Relaxed structures: BaMgS2

Films of BaMgS2 with (100) faces were cut to different thicknesses. Each has the bulk's composition, and bare surfaces. Indices refer to the conventional cell of the ordered crystal (Pnma). The in-plane lattice was held at the bulk's, and all atoms relaxed.

The (100) surface of BaMgS2 (Pnma), 3.6 Å film, relaxed in HSE06:
8
Lattice="4.1279 0 0 0 14.0432 0 0 0 15.5403" pbc="T T F"
S 1.032 3.556 5.836
Ba 3.096 5.483 6.456
Mg 1.032 1.569 6.99
S 3.096 0.486 7.773
S 1.032 7.508 7.768
Mg 3.096 8.59 8.55
Ba 1.032 12.505 9.084
S 3.096 10.578 9.705

The (100) surface of BaMgS2 (Pnma), 3.6 Å film, relaxed in PBEsol:
8
Lattice="4.1036 0 0 0 13.8299 0 0 0 15.5403" pbc="T T F"
S 1.026 3.499 5.796
Ba 3.078 5.425 6.378
Mg 1.026 1.54 7.005
S 1.026 7.377 7.723
S 3.078 0.462 7.817
Mg 3.078 8.455 8.536
Ba 1.026 12.34 9.162
S 3.078 10.414 9.745

The (100) surface of BaMgS2 (Pnma), 3.6 Å film, relaxed in r2SCAN:
8
Lattice="4.1385 0 0 0 14.088 0 0 0 15.5403" pbc="T T F"
S 1.035 3.56 5.842
Ba 3.104 5.506 6.435
Mg 1.035 1.572 6.999
S 3.104 0.492 7.778
S 1.035 7.536 7.763
Mg 3.104 8.616 8.542
Ba 1.035 12.55 9.106
S 3.104 10.604 9.699

The (100) surface of BaMgS2 (Pnma), 7.1 Å film, relaxed in HSE06:
16
Lattice="4.1279 0 0 0 14.0432 0 0 0 19.1112" pbc="T T F"
S 1.032 3.37 5.437
Ba 3.096 4.91 6.789
Mg 1.032 1.837 7.163
S 3.096 0.471 7.79
S 1.032 7.366 8.009
Ba 1.032 12.254 8.537
Mg 3.096 8.183 9.09
S 1.032 3.561 9.219
S 3.096 10.482 9.893
Mg 1.032 5.86 10.021
Ba 3.096 1.789 10.574
S 3.096 6.677 11.102
S 1.032 13.572 11.321
Mg 3.096 12.206 11.949
Ba 1.032 9.133 12.322
S 3.096 10.674 13.674

The (100) surface of BaMgS2 (Pnma), 7.1 Å film, relaxed in PBEsol:
16
Lattice="4.1036 0 0 0 13.8299 0 0 0 19.1112" pbc="T T F"
S 1.026 3.33 5.436
Ba 3.078 4.825 6.832
Mg 1.026 1.782 7.151
S 3.078 0.427 7.811
S 1.026 7.268 7.997
Ba 1.026 12.047 8.562
Mg 3.078 8.062 9.098
S 1.026 3.495 9.165
S 3.078 10.334 9.946
Mg 1.026 5.768 10.013
Ba 3.078 1.783 10.55
S 3.078 6.562 11.115
S 1.026 13.402 11.3
Mg 3.078 12.048 11.96
Ba 1.026 9.004 12.279
S 3.078 10.5 13.676

The (100) surface of BaMgS2 (Pnma), 7.1 Å film, relaxed in r2SCAN:
16
Lattice="4.1385 0 0 0 14.088 0 0 0 19.1112" pbc="T T F"
S 1.035 3.374 5.442
Ba 3.104 4.929 6.793
Mg 1.035 1.85 7.179
S 3.104 0.483 7.796
S 1.035 7.395 8.013
Ba 1.035 12.29 8.517
Mg 3.104 8.209 9.089
S 1.035 3.578 9.22
S 3.104 10.51 9.891
Mg 1.035 5.879 10.023
Ba 3.104 1.798 10.594
S 3.104 6.693 11.098
S 1.035 13.605 11.315
Mg 3.104 12.238 11.933
Ba 1.035 9.159 12.318
S 3.104 10.714 13.669

The (100) surface of BaMgS2 (Pnma), 10.7 Å film, relaxed in HSE06:
24
Lattice="4.1279 0 0 0 14.0432 0 0 0 22.6821" pbc="T T F"
S 1.032 3.16 5.269
Ba 3.096 4.797 6.5
Mg 1.032 1.803 7.149
S 1.032 7.35 7.809
S 3.096 0.528 7.954
Mg 3.096 8.229 8.788
S 1.032 3.673 8.94
Ba 1.032 12.449 8.852
Mg 1.032 5.885 9.806
S 3.096 10.405 9.782
Ba 3.096 2.255 10.707
S 3.096 6.733 10.951
S 1.032 13.755 11.731
Ba 1.032 9.276 11.976
S 1.032 3.383 12.9
Mg 3.096 12.907 12.876
S 3.096 10.695 13.742
Ba 3.096 5.427 13.83
Mg 1.032 1.207 13.894
S 1.032 7.55 14.729
S 3.096 0.329 14.873
Mg 3.096 8.825 15.533
Ba 1.032 11.818 16.182
S 3.096 10.182 17.413

The (100) surface of BaMgS2 (Pnma), 10.7 Å film, relaxed in PBEsol:
24
Lattice="4.1036 0 0 0 13.8299 0 0 0 22.6821" pbc="T T F"
S 1.026 3.184 5.285
Ba 3.078 4.757 6.596
Mg 1.026 1.758 7.115
S 3.078 0.483 7.927
S 1.026 7.248 7.912
Ba 1.026 12.225 8.829
S 1.026 3.598 8.922
Mg 3.078 8.119 8.903
Mg 1.026 5.757 9.914
S 3.078 10.293 9.916
Ba 3.078 2.19 10.656
S 3.078 6.633 11.051
S 1.026 13.548 11.631
Ba 1.026 9.105 12.027
S 1.026 3.378 12.766
Mg 3.078 12.672 12.768
Mg 1.026 1.204 13.779
S 3.078 10.513 13.76
Ba 3.078 5.31 13.853
S 3.078 0.333 14.77
S 1.026 7.397 14.755
Mg 3.078 8.673 15.567
Ba 1.026 11.672 16.086
S 3.078 10.099 17.397

The (100) surface of BaMgS2 (Pnma), 10.7 Å film, relaxed in r2SCAN:
24
Lattice="4.1385 0 0 0 14.088 0 0 0 22.6821" pbc="T T F"
S 1.035 3.175 5.271
Ba 3.104 4.824 6.504
Mg 1.035 1.821 7.155
S 1.035 7.37 7.826
S 3.104 0.54 7.946
Mg 3.104 8.247 8.799
Ba 1.035 12.485 8.828
S 1.035 3.688 8.943
Mg 1.035 5.896 9.823
S 3.104 10.434 9.774
Ba 3.104 2.255 10.712
S 3.104 6.747 10.962
S 1.035 13.791 11.72
Ba 1.035 9.299 11.97
S 1.035 3.39 12.908
Mg 3.104 12.94 12.859
S 3.104 10.732 13.739
Mg 1.035 1.203 13.883
Ba 3.104 5.441 13.854
S 1.035 7.584 14.736
S 3.104 0.326 14.856
Mg 3.104 8.865 15.527
Ba 1.035 11.868 16.178
S 3.104 10.219 17.412

The (100) surface of BaMgS2 (Pnma), 14.3 Å film, relaxed in HSE06:
32
Lattice="4.1279 0 0 0 14.0432 0 0 0 26.2529" pbc="T T F"
S 1.032 3.068 5.316
Ba 3.096 4.604 6.691
Mg 1.032 1.595 7.105
S 3.096 0.225 7.793
S 1.032 7.056 8.186
Ba 1.032 12.132 8.517
S 1.032 3.354 8.992
Mg 3.096 7.906 9.115
S 3.096 10.241 9.932
Mg 1.032 5.42 10.232
Ba 3.096 1.811 10.731
S 3.096 6.53 11.245
S 1.032 13.307 11.36
Mg 3.096 12.05 11.793
Ba 1.032 8.941 12.14
S 1.032 3.444 12.549
S 3.096 10.6 13.704
Ba 3.096 5.102 14.113
Mg 1.032 1.994 14.46
S 3.096 0.736 14.893
S 1.032 7.513 15.008
Ba 1.032 12.232 15.522
Mg 3.096 8.623 16.021
S 1.032 3.802 16.321
Mg 1.032 6.138 17.137
S 3.096 10.69 17.261
Ba 3.096 1.912 17.736
S 3.096 6.987 18.067
S 1.032 13.818 18.46
Mg 3.096 12.449 19.148
Ba 1.032 9.439 19.562
S 3.096 10.976 20.937

The (100) surface of BaMgS2 (Pnma), 14.3 Å film, relaxed in PBEsol:
32
Lattice="4.1036 0 0 0 13.8299 0 0 0 26.2529" pbc="T T F"
S 1.026 3.055 5.359
Ba 3.078 4.551 6.78
Mg 1.026 1.555 7.125
S 3.078 0.198 7.851
S 1.026 6.935 8.248
Ba 1.026 11.939 8.605
S 1.026 3.288 9
Mg 3.078 7.789 9.176
S 3.078 10.112 10.022
Mg 1.026 5.298 10.337
Ba 3.078 1.787 10.722
S 3.078 6.448 11.313
S 1.026 13.162 11.424
Mg 3.078 11.907 11.887
Ba 1.026 8.8 12.142
S 1.026 3.427 12.49
S 3.078 10.402 13.762
Ba 3.078 5.03 14.111
Mg 1.026 1.923 14.366
S 3.078 0.667 14.829
S 1.026 7.382 14.94
Ba 1.026 12.043 15.531
Mg 3.078 8.532 15.916
S 1.026 3.718 16.231
Mg 1.026 6.041 17.077
S 3.078 10.542 17.253
Ba 3.078 1.891 17.648
S 3.078 6.895 18.005
S 1.026 13.632 18.402
Mg 3.078 12.275 19.128
Ba 1.026 9.279 19.473
S 3.078 10.775 20.894

The (100) surface of BaMgS2 (Pnma), 14.3 Å film, relaxed in r2SCAN:
32
Lattice="4.1385 0 0 0 14.088 0 0 0 26.2529" pbc="T T F"
S 1.035 3.059 5.328
Ba 3.104 4.612 6.703
Mg 1.035 1.598 7.129
S 3.104 0.224 7.807
S 1.035 7.054 8.2
Ba 1.035 12.154 8.495
S 1.035 3.344 9.008
Mg 3.104 7.907 9.115
S 3.104 10.255 9.918
Mg 1.035 5.401 10.269
Ba 3.104 1.792 10.763
S 3.104 6.539 11.25
S 1.035 13.32 11.375
Mg 3.104 12.058 11.779
Ba 1.035 8.948 12.122
S 1.035 3.473 12.554
S 3.104 10.615 13.699
Ba 3.104 5.14 14.131
Mg 1.035 2.03 14.474
S 3.104 0.768 14.878
S 1.035 7.549 15.003
Ba 1.035 12.296 15.49
Mg 3.104 8.687 15.984
S 1.035 3.833 16.335
Mg 1.035 6.181 17.138
S 3.104 10.744 17.245
Ba 3.104 1.934 17.758
S 3.104 7.034 18.053
S 1.035 13.864 18.446
Mg 3.104 12.49 19.123
Ba 1.035 9.476 19.55
S 3.104 11.029 20.925
